Relaxed structures: Y18AgPd11Cu6

A second Ag atom was put on Pd sites at different distances from the first, in Ag-doped Y3Pd2Cu. All runs used one cell of 36 atoms, in which the atoms and the lattice relaxed.

Y18AgPd11Cu6 (P31m), relaxed in r2SCAN:
{"group": "P31m", "cell": {"a": 8.56, "c": 12.121}, "sites": [["Ag", "1a", 0, 0, 0.6697], ["Cu", "1a", 0, 0, 0.1675], ["Cu", "2b", "1/3", "2/3", 0.1663], ["Cu", "3c", 0, 0.6721, 0.8321], ["Pd", "2b", "1/3", "2/3", 0.6686], ["Pd", "3c", 0, 0.33, 0.5004], ["Pd", "3c", 0, 0.334, 0.0008], ["Pd", "3c", 0, 0.6661, 0.3308], ["Y", "1a", 0, 0, 0.4129], ["Y", "1a", 0, 0, 0.9214], ["Y", "2b", "1/3", "2/3", 0.4151], ["Y", "2b", "1/3", "2/3", 0.9179], ["Y", "3c", 0, 0.3338, 0.2491], ["Y", "3c", 0, 0.3381, 0.7525], ["Y", "3c", 0, 0.6618, 0.582], ["Y", "3c", 0, 0.6658, 0.0832]]}

Y18AgPd11Cu6 (P31m), relaxed in PBEsol:
{"group": "P31m", "cell": {"a": 8.471, "c": 11.992}, "sites": [["Ag", "1a", 0, 0, 0.67], ["Cu", "1a", 0, 0, 0.1676], ["Cu", "2b", "1/3", "2/3", 0.1662], ["Cu", "3c", 0, 0.6725, 0.8322], ["Pd", "2b", "1/3", "2/3", 0.6682], ["Pd", "3c", 0, 0.3301, 0.5005], ["Pd", "3c", 0, 0.334, 0.0007], ["Pd", "3c", 0, 0.6663, 0.331], ["Y", "1a", 0, 0, 0.4131], ["Y", "1a", 0, 0, 0.9216], ["Y", "2b", "1/3", "2/3", 0.4152], ["Y", "2b", "1/3", "2/3", 0.9178], ["Y", "3c", 0, 0.3338, 0.2491], ["Y", "3c", 0, 0.3383, 0.7525], ["Y", "3c", 0, 0.662, 0.582], ["Y", "3c", 0, 0.6658, 0.083]]}

Y9AgPd5Cu3 (Cm), close pair, relaxed in r2SCAN:
{"group": "Cm", "cell": {"a": 8.581, "b": 14.857, "c": 12.136, "beta": 90.04}, "sites": [["Ag", "2a", 0.0055, 0, 0.3313], ["Ag", "2a", 0.3284, 0, 0.4984], ["Cu", "2a", 0.1731, 0.5, 0.1671], ["Cu", "2a", 0.4993, 0.5, 0.8336], ["Cu", "4b", 0.0004, 0.3331, 0.8342], ["Cu", "4b", 0.1639, 0.1646, 0.1676], ["Pd", "2a", 0.1622, 0.5, 0.6692], ["Pd", "2a", 0.3341, 0, 0.9986], ["Pd", "4b", 0.1682, 0.1654, 0.6688], ["Pd", "4b", 0.333, 0.3331, 0.9994], ["Pd", "4b", 0.3351, 0.3351, 0.4998], ["Pd", "4b", 0.4979, 0.1648, 0.3314], ["Y", "2a", 0.1666, 0.5, 0.917], ["Y", "2a", 0.1668, 0.5, 0.4163], ["Y", "2a", 0.3334, 0, 0.7542], ["Y", "2a", 0.3393, 0, 0.2432], ["Y", "2a", 0.4943, 0.5, 0.5892], ["Y", "2a", 0.4998, 0.5, 0.0788], ["Y", "4b", 0.0004, 0.3327, 0.0818], ["Y", "4b", 0.002, 0.3314, 0.5866], ["Y", "4b", 0.1666, 0.1722, 0.4163], ["Y", "4b", 0.1667, 0.1673, 0.917], ["Y", "4b", 0.3312, 0.3314, 0.2466], ["Y", "4b", 0.333, 0.3329, 0.752]]}

Y9AgPd5Cu3 (Cm), close pair, relaxed in PBEsol:
{"group": "Cm", "cell": {"a": 8.489, "b": 14.697, "c": 12.013, "beta": 90.04}, "sites": [["Ag", "2a", 0.0056, 0, 0.3318], ["Ag", "2a", 0.3282, 0, 0.4983], ["Cu", "2a", 0.1731, 0.5, 0.1669], ["Cu", "2a", 0.4995, 0.5, 0.834], ["Cu", "4b", 0.0003, 0.3332, 0.8344], ["Cu", "4b", 0.1639, 0.1644, 0.1673], ["Pd", "2a", 0.1621, 0.5, 0.6689], ["Pd", "2a", 0.334, 0, 0.9986], ["Pd", "4b", 0.1684, 0.1653, 0.6684], ["Pd", "4b", 0.333, 0.3331, 0.9994], ["Pd", "4b", 0.3353, 0.3352, 0.4998], ["Pd", "4b", 0.4978, 0.1646, 0.3319], ["Y", "2a", 0.1666, 0.5, 0.9171], ["Y", "2a", 0.1668, 0.5, 0.4163], ["Y", "2a", 0.3335, 0, 0.754], ["Y", "2a", 0.3393, 0, 0.2433], ["Y", "2a", 0.4944, 0.5, 0.5891], ["Y", "2a", 0.4997, 0.5, 0.079], ["Y", "4b", 0.0004, 0.3328, 0.0819], ["Y", "4b", 0.0021, 0.3313, 0.5864], ["Y", "4b", 0.1666, 0.1721, 0.4163], ["Y", "4b", 0.1667, 0.1674, 0.917], ["Y", "4b", 0.3311, 0.3313, 0.2467], ["Y", "4b", 0.333, 0.3329, 0.7518]]}

Y9AgPd5Cu3 (Cm), far pair, relaxed in r2SCAN:
{"group": "Cm", "cell": {"a": 8.582, "b": 14.859, "c": 12.14, "beta": 90.03}, "sites": [["Ag", "2a", 0.0001, 0, 0.3311], ["Ag", "2a", 0.1666, 0.5, 0.9992], ["Cu", "2a", 0.3319, 0, 0.1667], ["Cu", "2a", 0.4955, 0.5, 0.8337], ["Cu", "4b", 0.0021, 0.3355, 0.8351], ["Cu", "4b", 0.3341, 0.338, 0.1665], ["Pd", "2a", 0.17, 0.5, 0.4994], ["Pd", "2a", 0.3331, 0, 0.6683], ["Pd", "4b", 0.1649, 0.165, 0.4995], ["Pd", "4b", 0.1673, 0.1671, 0.9993], ["Pd", "4b", 0.3336, 0.3329, 0.6681], ["Pd", "4b", 0.4994, 0.1669, 0.3326], ["Y", "2a", 0.0009, 0, 0.587], ["Y", "2a", 0.0053, 0, 0.0802], ["Y", "2a", 0.1612, 0.5, 0.2517], ["Y", "2a", 0.1662, 0.5, 0.7467], ["Y", "2a", 0.3295, 0, 0.9149], ["Y", "2a", 0.337, 0, 0.4184], ["Y", "4b", 0.167, 0.167, 0.75], ["Y", "4b", 0.169, 0.169, 0.2485], ["Y", "4b", 0.3312, 0.3307, 0.4181], ["Y", "4b", 0.3355, 0.3306, 0.9151], ["Y", "4b", 0.4977, 0.169, 0.0839], ["Y", "4b", 0.4996, 0.1671, 0.5847]]}

Y9AgPd5Cu3 (Cm), far pair, relaxed in PBEsol:
{"group": "Cm", "cell": {"a": 8.488, "b": 14.7, "c": 12.018, "beta": 90.01}, "sites": [["Ag", "2a", 0.1667, 0.5, 0.9991], ["Ag", "2a", 0.5, 0.5, 0.3314], ["Cu", "2a", 0.332, 0, 0.1664], ["Cu", "2a", 0.4951, 0.5, 0.8341], ["Cu", "4b", 0.0022, 0.3357, 0.8354], ["Cu", "4b", 0.3341, 0.3383, 0.1662], ["Pd", "2a", 0.1702, 0.5, 0.4993], ["Pd", "2a", 0.3332, 0, 0.6679], ["Pd", "4b", 0.1649, 0.165, 0.4995], ["Pd", "4b", 0.1672, 0.167, 0.9993], ["Pd", "4b", 0.3336, 0.333, 0.6677], ["Pd", "4b", 0.4994, 0.1669, 0.3331], ["Y", "2a", 0.0009, 0, 0.5869], ["Y", "2a", 0.0052, 0, 0.0801], ["Y", "2a", 0.1611, 0.5, 0.2515], ["Y", "2a", 0.1661, 0.5, 0.7467], ["Y", "2a", 0.3294, 0, 0.9151], ["Y", "2a", 0.3371, 0, 0.4183], ["Y", "4b", 0.167, 0.167, 0.75], ["Y", "4b", 0.1691, 0.1691, 0.2484], ["Y", "4b", 0.3312, 0.3308, 0.418], ["Y", "4b", 0.3355, 0.3306, 0.9153], ["Y", "4b", 0.4977, 0.169, 0.0839], ["Y", "4b", 0.4996, 0.1671, 0.5847]]}
